Relaxed structures: Ag3PtF7

One point defect at a time was put into Ag3PtF7: F vacancy (site 2 of 5); Ag vacancy (3-fold site); Li interstitial. The perfect cell has 33 atoms. Its lattice was held, and the atoms relaxed.

Ag3PtF7 (Cm), relaxed in PBEsol:
{"group": "Cm", "cell": {"a": 8.629, "b": 7.256, "c": 5.977, "beta": 121.6}, "sites": [["Ag", "2a", 0.0405, 0, 0.969], ["Ag", "4b", 0.4939, 0.2815, 0.5431], ["F", "2a", 0.0989, 0.5, 0.7921], ["F", "2a", 0.3781, 0, 0.2182], ["F", "2a", 0.4663, 0.5, 0.2777], ["F", "4b", 0.1515, 0.3044, 0.2373], ["F", "4b", 0.3374, 0.1977, 0.7817], ["Pt", "2a", 0.4939, 0, 0.0119]]}

A neutral F vacancy (site 2 of 5) in Ag3PtF7 (Cm), 33-atom cell, spin-polarized, relaxed in PBEsol:
32
Lattice="0 7.2563 0 -5.4011 0 -5.1921 -7.5404 -3.6282 4.9504" pbc="T T T"
F -4.623 2.161 -4.173
F -4.623 5.096 -4.173
F -6.89 3.628 -4.119
Ag -6.813 1.692 -2.816
Ag -6.813 5.564 -2.816
F -3.171 3.628 -1.958
F -7.501 0 -1.668
F -4.754 1.392 -1.39
F -4.754 5.864 -1.39
F -6.907 3.628 -1.261
F -2.504 0 -1.216
F -9.468 -2.178 -0.878
F -9.468 2.178 -0.878
Ag -4.786 3.628 -0.25
Pt -4.166 0 -0.176
Ag -9.041 0 0.002
Ag -0.431 0 0.209
Pt -8.65 3.628 0.151
F -5.776 0 0.889
F -3.6 1.436 1.033
F -3.6 5.82 1.033
F -7.787 -2.152 1.126
F -7.787 2.152 1.126
Ag -10.043 -1.839 1.973
Ag -10.043 1.839 1.973
Ag -5.555 -2.144 2.19
Ag -5.555 2.144 2.19
F -6.44 3.628 3.505
F -5.874 0 3.735
F -8.219 -1.436 3.812
F -8.219 1.436 3.812
Pt -7.46 0 4.858

A neutral Ag vacancy (3-fold site) in Ag3PtF7 (Cm), 33-atom cell, spin-polarized, relaxed in PBEsol:
32
Lattice="0 7.2563 0 -5.4011 0 -5.1921 -7.5404 -3.6282 4.9504" pbc="T T T"
F -4.808 2.163 -4.077
F -4.803 5.034 -4.03
Ag -6.881 1.612 -2.95
Ag -6.71 5.696 -2.879
F -3.12 3.516 -1.673
F -7.504 0.012 -1.634
F -9.236 2.24 -1.379
F -9.129 -2.162 -1.278
F -4.925 1.377 -1.298
F -6.873 3.521 -1.268
F -11.133 -0.007 -1.226
F -2.589 0.103 -1.062
F -4.906 5.779 -1.105
Pt -8.513 3.599 -0.205
Pt -4.26 0.034 -0.077
Ag -8.941 -0.078 0.049
Ag -4.57 3.66 -0.046
Ag -0.492 -0.014 0.07
F -7.914 2.079 0.862
F -1.596 3.638 0.914
F -10.103 3.775 0.898
F -7.793 -2.266 0.966
F -5.887 0.007 1.001
F -3.684 1.559 1.008
F -3.609 -1.331 1.162
Ag -10.167 -1.694 2.122
Ag -5.657 -2.074 2.239
Ag -5.857 2.075 2.229
F -8.017 -1.393 3.643
F -6.299 3.67 3.626
F -7.983 1.445 3.71
Pt -7.46 0.004 4.87

A neutral Li interstitial in Ag3PtF7 (Cm), 33-atom cell, relaxed in PBEsol:
34
Lattice="0 7.2563 0 -5.4011 0 -5.1921 -7.5404 -3.6282 4.9504" pbc="T T T"
F -4.412 2.248 -4.077
F -6.749 3.604 -4.081
F -4.565 5.125 -4.124
Ag -6.841 1.505 -2.937
Ag -6.811 5.644 -2.894
F -7.513 -0.067 -1.549
F -11.113 0.004 -1.389
F -4.932 1.377 -1.361
F -9.127 2.225 -1.387
F -2.631 0 -1.294
F -6.86 3.649 -1.311
F -4.89 5.808 -1.338
F -9.354 -2.246 -1.207
F -3.018 3.591 -1.226
Li -11.033 -2.561 -0.251
Pt -12.721 0.017 -0.288
Pt -4.25 -0.018 -0.193
Pt -8.442 3.596 -0.191
Ag -4.806 3.534 0.034
Ag -0.715 -0.124 0.122
Ag -8.917 0.093 0.144
F -5.832 -0.023 0.932
F -7.635 2.197 0.897
F -10.045 3.585 0.942
F -7.796 -2.265 1.025
F -3.587 1.406 0.979
F -3.576 5.838 1.002
Ag -5.667 -2.147 2.098
Ag -10.072 1.491 2.209
Ag -9.774 -1.452 2.256
Ag -5.633 2.078 2.269
F -8.067 1.37 3.734
F -6.393 3.643 3.741
F -7.946 -1.467 3.823
